Relaxed structures: TiSiC2

Biaxial strain was applied to TiSiC2 in the (110) plane. Positive strain is tensile. Indices refer to the conventional cell of the ordered crystal (P-4m2). The atoms and the rest of the lattice relaxed, so that the only stress is the imposed one.

TiSiC2 (P-4m2), relaxed in LDA (CP2K):
{"group": "P-4m2", "cell": {"a": 3.15, "c": 4.565}, "sites": [["C", "2g", 0, 0.5, 0.2295], ["Si", "1b", 0.5, 0.5, 0], ["Ti", "1d", 0, 0, 0.5]]}

TiSiC2 (P-4m2), -0.8% biaxial strain in the (110) plane, relaxed in PBEsol (Quantum ESPRESSO):
{"group": "C222", "cell": {"a": 4.457, "b": 4.542, "c": 4.57}, "sites": [["C", "4k", 0.25, 0.25, 0.7702], ["Si", "2b", 0, 0.5, 0], ["Ti", "2d", 0, 0, 0.5]]}

TiSiC2 (P-4m2), -0.8% biaxial strain in the (110) plane, relaxed in LDA (CP2K):
{"group": "C222", "cell": {"a": 4.419, "b": 4.503, "c": 4.528}, "sites": [["C", "4k", 0.25, 0.25, 0.7706], ["Si", "2b", 0, 0.5, 0], ["Ti", "2d", 0, 0, 0.5]]}

TiSiC2 (P-4m2), -1.6% biaxial strain in the (110) plane, relaxed in PBEsol (Quantum ESPRESSO):
{"group": "C222", "cell": {"a": 4.421, "b": 4.59, "c": 4.533}, "sites": [["C", "4k", 0.25, 0.25, 0.7702], ["Si", "2b", 0, 0.5, 0], ["Ti", "2d", 0, 0, 0.5]]}

TiSiC2 (P-4m2), -1.6% biaxial strain in the (110) plane, relaxed in LDA (CP2K):
{"group": "C222", "cell": {"a": 4.383, "b": 4.549, "c": 4.491}, "sites": [["C", "4k", 0.25, 0.25, 0.7706], ["Si", "2b", 0, 0.5, 0], ["Ti", "2d", 0, 0, 0.5]]}

TiSiC2 (P-4m2), -2.4% biaxial strain in the (110) plane, relaxed in PBEsol (Quantum ESPRESSO):
{"group": "C222", "cell": {"a": 4.385, "b": 4.635, "c": 4.497}, "sites": [["C", "4k", 0.25, 0.25, 0.7703], ["Si", "2b", 0, 0.5, 0], ["Ti", "2d", 0, 0, 0.5]]}

TiSiC2 (P-4m2), -2.4% biaxial strain in the (110) plane, relaxed in LDA (CP2K):
{"group": "C222", "cell": {"a": 4.348, "b": 4.594, "c": 4.455}, "sites": [["C", "4k", 0.25, 0.25, 0.7706], ["Si", "2b", 0, 0.5, 0], ["Ti", "2d", 0, 0, 0.5]]}

TiSiC2 (P-4m2), -2.4% biaxial strain in the (110) plane, other dimensions held, relaxed in PBEsol (Quantum ESPRESSO):
{"group": "C222", "cell": {"a": 4.385, "b": 4.493, "c": 4.497}, "sites": [["C", "4k", 0.25, 0.25, 0.7707], ["Si", "2b", 0, 0.5, 0], ["Ti", "2d", 0, 0, 0.5]]}

TiSiC2 (P-4m2), -2.4% biaxial strain in the (110) plane, other dimensions held, relaxed in LDA (CP2K):
{"group": "C222", "cell": {"a": 4.348, "b": 4.454, "c": 4.455}, "sites": [["C", "4k", 0.25, 0.25, 0.7712], ["Si", "2b", 0, 0.5, 0], ["Ti", "2d", 0, 0, 0.5]]}
